Orthorhombic Sc6AsPS4 from first principles

This crystal was derived from Sc3AsS2 (Immm) by making a 2 + 2 superlattice of As and P (001) planes ({110} on the underlying cubic axes).

How was it computed?
Structure relaxed by r2SCAN in the program VASP. Relaxed separately: PBEsol (VASP).

Computing times, on virtual CPUs of a shared Intel Xeon server
Method | k-points | One run
r2SCAN (VASP) | 9×6×2 | 6.2 min on 16 CPUs
PBEsol (VASP) | 9×6×2 | 4.8 min on 8 CPUs
One run is the wall time to compute the 24-atom cell from scratch, at fixed geometry with those k-points, plus any analysis of its bands, orbitals and charges, which differs between methods.

The formation energy's elemental references include orthorhombic P and the S8 molecule. The density of states is a broadened average over interpolated bands, and can be 20% or more from the value at the Fermi level itself.

What does the calculation predict?
Formation energy (eV/atom): r2SCAN gives −1.995, PBEsol gives −1.851
Volume per atom (Å³): r2SCAN gives 18.46, PBEsol gives 17.76
Density of states within 0.4 eV of E_F (states/eV per atom): r2SCAN gives 0.43, PBEsol gives 0.42

It has no band gap in r2SCAN, and the states at the Fermi level are mainly Sc d. r2SCAN in the program GPAW has no result, as it didn't converge within the allowed steps.

What is known of its stability?
At 0 K, the machine-learned potential PET-OMat-S finds no imaginary vibration at the zone centre.

Where are the atoms?
{"space_group": "Pmmn (No. 59, origin choice 1)", "abc_angstrom": [3.742, 5.273, 22.451], "angles": [90, 90, 90], "sites": [["S", "2b", 0, 0.5, 0.4595], ["S", "2b", 0.5, 0, 0.0422], ["S", "2b", 0.5, 0, 0.2103], ["S", "2b", 0, 0.5, 0.2931], ["Sc", "2a", 0, 0, 0.6239], ["Sc", "2a", 0, 0, 0.126], ["Sc", "2a", 0, 0, 0.4553], ["Sc", "2a", 0, 0, 0.9588], ["Sc", "2a", 0, 0, 0.296], ["Sc", "2a", 0, 0, 0.7898], ["P", "2b", 0.5, 0, 0.3758], ["As", "2b", 0, 0.5, 0.1258]]}